Orthorhombic Au9Li from first principles

This crystal was derived from Ag9Cu (Pmmm) by replacing Cu by Li, then replacing Ag by Au.

How was it computed?
Structure relaxed by PBEsol in a DFT program. Relaxed separately: the hybrid HISS, the machine-learned potential PET-MAD-S 1.6 and r2SCAN.

Computing times, on virtual CPUs of a shared AMD EPYC server
Method | k-points | One run
PBEsol | 10×7×2 | 39 s on 1 CPU
r2SCAN | 10×7×2 | 39 s on 1 CPU
HISS | 10×7×2 | 50 s on 6 CPUs
PET-MAD-S 1.6 | n/a | under 1 s on 1 CPU
One run is the wall time to compute the 10-atom cell from scratch, at fixed geometry with those k-points, plus any analysis of its bands, orbitals and charges, which differs between methods.

PBEsol: This metal's shear constants change too much with the k-mesh or smearing to give. HISS tends to make a metal's bands too wide and its moments too large, so a GGA is often nearer to measurement. HISS is a doubly range-separated hybrid on PBE, with exact exchange only at middle range. The density of states is a broadened average over interpolated bands, and can be 20% or more from the value at the Fermi level itself.

Where are the atoms?
The crystal is orthorhombic (Pmmm). Its primitive cell in fractional coordinates:
a, b, c = 2.882, 3.968, 14.588 Å; α, β, γ = 90°, 90°, 90°
Li 0 0 0
Au 0.5 0.5 0.5
Au 0 0 0.1946
Au 0 0 0.8054
Au 0 0 0.3985
Au 0 0 0.6015
Au 0.5 0.5 0.0938
Au 0.5 0.5 0.9062
Au 0.5 0.5 0.2963
Au 0.5 0.5 0.7037

What does the calculation predict?
Property | PBEsol | HISS | PET-MAD-S 1.6 | r2SCAN
Formation energy (eV/atom) | −0.110 | n/a | −0.122 | −0.118
Volume per atom (Å³) | 16.68 | 17.21 | 17.38 | 17.19
Bulk modulus (GPa) | 151 | n/a | 109 | 134
Density of states at E_F (states/eV per atom) | 0.28 | 0.21 | n/a | 0.27
Highest phonon at Γ (cm⁻¹) | 324 | n/a | 294 | 309

It has no band gap in PBEsol. It has none in HISS either.

What is known of its stability?
At 0 K, PBEsol finds no imaginary vibration at the zone centre.